Relaxed structures: Sr3Zr3Sn2C2

In Sr3Zr3Sn2C2, every Sr atom was replaced by Ca or Ba. Each began in the structure of Sr3Zr3Sn2C2, and the atoms and the lattice relaxed within its symmetry.

Ca3Zr3Sn2C2 (P-4m2), held on the lattice of Sr3Zr3Sn2C2, relaxed in PBEsol (GPAW):
{"group": "P-4m2", "cell": {"a": 4.827, "c": 9.746}, "sites": [["C", "2f", 0.5, 0.5, 0.2692], ["Ca", "1b", 0.5, 0.5, 0], ["Ca", "2g", 0, 0.5, 0.7506], ["Sn", "1a", 0, 0, 0], ["Sn", "1d", 0, 0, 0.5], ["Zr", "1c", 0.5, 0.5, 0.5], ["Zr", "2g", 0, 0.5, 0.2683]]}
